AuCuAl2 (P-3m1)

The starting structure is that of SnCu (P6_3/mmc), with Sn replaced by Al and half of the Cu replaced by Au in one ordered arrangement.

How was it computed?
Structure relaxed by PBEsol in the program VASP. Relaxed separately: the machine-learned potential PET-OMAD-S and AM05 (Quantum ESPRESSO).

Computing times, on virtual CPUs of a shared server
Method | k-points | One run
PBEsol (VASP) | 11×11×7 | not given
AM05 (Quantum ESPRESSO) | 11×11×7 | 2.9 min on 1 CPU
r2SCAN (GPAW) | 11×11×7 | not given
PET-OMAD-S | n/a | under 1 s on 1 CPU
One run is the wall time to compute the 4-atom cell from scratch, at fixed geometry with those k-points, plus any analysis of its bands, orbitals and charges, which differs between methods.

A machine-learned potential finds that this structure, once disturbed, distorts and gains at least 38 meV per atom. The density of states is a broadened average over interpolated bands, and can be 20% or more from the value at the Fermi level itself. The Fermi velocity is from interpolated bands, which at times puts it 10 to 20% too low.

Where are the atoms?
{"space_group": "P-3m1 (No. 164)", "abc_angstrom": [3.845, 3.845, 5.145], "angles": [90, 90, 120], "sites": [["Al", "2d", 0.3333, 0.6667, 0.2771], ["Cu", "1b", 0, 0, 0.5], ["Au", "1a", 0, 0, 0]]}

What does the calculation predict?
Property | PBEsol | PET-OMAD-S | AM05
Formation energy (eV/atom) | −0.219 | −0.212 | −0.178
Volume per atom (Å³) | 16.47 | 16.51 | 16.38
Density of states at E_F (states/eV per atom) | 0.39 | n/a | 0.38
Highest phonon at Γ (cm⁻¹) | 271 | 268 | n/a
Mean Fermi velocity (10⁵ m/s) | 9.7 | n/a | 9.7

It has no band gap in PBEsol. The force field EAM disagrees on the volume per atom, giving 18.13 Å³.

What is known of its stability?
At 0 K, PBEsol finds no imaginary vibration at the zone centre, though PET-OMAD-S finds almost no stiffness against one strain.